Relaxed structures: BiSb3Se3Te3

In BiSb3Se3Te3, one Se atom in 9 (site 2 of 3) was replaced by P, S or As. All runs used one cell of 30 atoms, in which the atoms and the lattice relaxed.

P substituting for Se (site 2 of 3) in BiSb3Se3Te3 (Cm), 1 in 9, spin-polarized, relaxed in PBE+D3(BJ) (VASP):
30
Lattice="0.0097 -7.1672 -0.0043 6.2214 -3.592 -0.0085 -2.0933 1.2088 19.3164" pbc="T T T"
Se 4.153 -7.176 0.023
Se 2.079 -3.584 0.027
Se 0 0 0.021
Sb 2.084 -5.977 1.781
Sb 0.006 -2.392 1.785
Sb 4.151 -2.397 1.789
Se 0.018 -4.779 3.311
Se 4.157 -4.793 3.307
Se 2.076 -1.199 3.312
Te 4.13 -7.186 5.802
Te 2.077 -3.559 5.806
Te -0.048 0.028 5.801
Bi 2.063 -5.968 7.628
Bi -0.012 -2.377 7.633
Bi 4.131 -2.385 7.762
Te 0.016 -4.76 9.85
Te 4.14 -4.801 9.846
Te 2.045 -1.18 9.848
Sb 4.154 -7.304 11.882
Sb 2.191 -3.52 11.887
Sb -0.126 0.073 11.893
Se 2.077 -5.973 13.329
Se 0 -2.387 13.334
P 4.146 -2.393 13.321
Te -0.036 -4.773 15.72
Te 4.126 -4.749 15.716
Te 2.065 -1.192 15.718
Sb 4.139 -7.159 17.488
Sb 2.058 -3.58 17.492
Sb -0.012 0.007 17.494

S substituting for Se (site 2 of 3) in BiSb3Se3Te3 (Cm), 1 in 9, relaxed in PBE+D3(BJ) (VASP):
30
Lattice="0.0013 -7.2216 -0.0014 6.2559 -3.612 -0.0028 -2.0917 1.2078 19.2723" pbc="T T T"
Se 4.173 -7.219 0.044
Se 2.084 -3.615 0.046
Se 0.003 -0.002 0.042
Sb 2.084 -6.016 1.791
Sb -0.003 -2.406 1.793
Sb 4.166 -2.405 1.791
Se -0.001 -4.814 3.29
Se 4.17 -4.813 3.288
Se 2.086 -1.204 3.296
Te 4.163 -7.226 5.809
Te 2.085 -3.602 5.81
Te -0.013 0.008 5.809
Bi 2.082 -6.016 7.641
Bi -0.004 -2.404 7.643
Bi 4.166 -2.405 7.662
Te 0.017 -4.801 9.843
Te 4.168 -4.836 9.841
Te 2.067 -1.193 9.84
Sb 4.17 -7.264 11.812
Sb 2.121 -3.589 11.813
Sb -0.039 0.023 11.812
S 4.173 -2.409 13.124
Se 2.085 -6.017 13.281
Se -0.002 -2.407 13.283
Te -0.016 -4.818 15.744
Te 4.166 -4.799 15.743
Te 2.089 -1.206 15.744
Sb 4.168 -7.216 17.493
Sb 2.079 -3.611 17.494
Sb 0 0 17.499

As substituting for Se (site 2 of 3) in BiSb3Se3Te3 (Cm), 1 in 9, spin-polarized, relaxed in PBE+D3(BJ) (VASP):
30
Lattice="0.0017 -7.1882 -0.0031 6.2277 -3.5956 -0.0063 -2.0904 1.2069 19.3427" pbc="T T T"
Se 4.152 -7.196 0.036
Se 2.081 -3.591 0.039
Se 0.002 -0.001 0.028
Sb 2.079 -5.988 1.792
Sb -0.001 -2.399 1.795
Sb 4.149 -2.396 1.801
Se 0.009 -4.789 3.317
Se 4.154 -4.801 3.314
Se 2.075 -1.198 3.313
Te 4.137 -7.198 5.805
Te 2.077 -3.577 5.808
Te -0.034 0.02 5.802
Bi 2.065 -5.983 7.636
Bi -0.012 -2.389 7.639
Bi 4.14 -2.39 7.738
Te 0.003 -4.785 9.837
Te 4.147 -4.798 9.834
Te 2.063 -1.191 9.842
Sb 4.149 -7.274 11.868
Sb 2.148 -3.549 11.872
Sb -0.083 0.048 11.88
Se 2.071 -5.993 13.316
Se 0 -2.39 13.319
As 4.149 -2.395 13.435
Te -0.026 -4.788 15.773
Te 4.135 -4.772 15.77
Te 2.073 -1.197 15.769
Sb 4.142 -7.186 17.541
Sb 2.069 -3.586 17.544
Sb -0.013 0.008 17.543
